Relaxed structures: GaAlO3

Biaxial strain was applied to GaAlO3 in the (001) plane. Positive strain is tensile. Indices refer to the conventional cell of the ordered crystal (C2/m). The atoms and the rest of the lattice relaxed, so that the only stress is the imposed one.

GaAlO3 (C2/m), -1% biaxial strain in the (001) plane, relaxed in PBEsol (VASP):
{"group": "C2/m", "cell": {"a": 11.986, "b": 2.97, "c": 5.752, "beta": 103.42}, "sites": [["Al", "4i", 0.0916, 0, 0.7966], ["Ga", "4i", 0.1565, 0.5, 0.3144], ["O", "4i", 0.0102, 0.5, 0.748], ["O", "4i", 0.1627, 0, 0.102], ["O", "4i", 0.1709, 0, 0.5671]]}

GaAlO3 (C2/m), -2% biaxial strain in the (001) plane, relaxed in PBEsol (VASP):
{"group": "C2/m", "cell": {"a": 11.865, "b": 2.94, "c": 5.792, "beta": 103.48}, "sites": [["Al", "4i", 0.0943, 0, 0.7993], ["Ga", "4i", 0.1562, 0.5, 0.3152], ["O", "4i", 0.0111, 0.5, 0.7505], ["O", "4i", 0.1654, 0, 0.1034], ["O", "4i", 0.1701, 0, 0.5653]]}

GaAlO3 (C2/m), -3% biaxial strain in the (001) plane, relaxed in PBEsol (VASP):
{"group": "C2/m", "cell": {"a": 11.745, "b": 2.91, "c": 5.842, "beta": 103.67}, "sites": [["Al", "4i", 0.0982, 0, 0.8032], ["Ga", "4i", 0.1553, 0.5, 0.3167], ["O", "4i", 0.0129, 0.5, 0.7552], ["O", "4i", 0.169, 0, 0.563], ["O", "4i", 0.1691, 0, 0.1064]]}

GaAlO3 (C2/m), -3% biaxial strain in the (001) plane, other dimensions held, relaxed in PBEsol (VASP):
{"group": "C2/m", "cell": {"a": 11.744, "b": 2.91, "c": 5.709, "beta": 103.1}, "sites": [["Al", "4i", 0.0946, 0, 0.8003], ["Ga", "4i", 0.1567, 0.5, 0.315], ["O", "4i", 0.0105, 0.5, 0.7528], ["O", "4i", 0.1688, 0, 0.1032], ["O", "4i", 0.1693, 0, 0.5633]]}
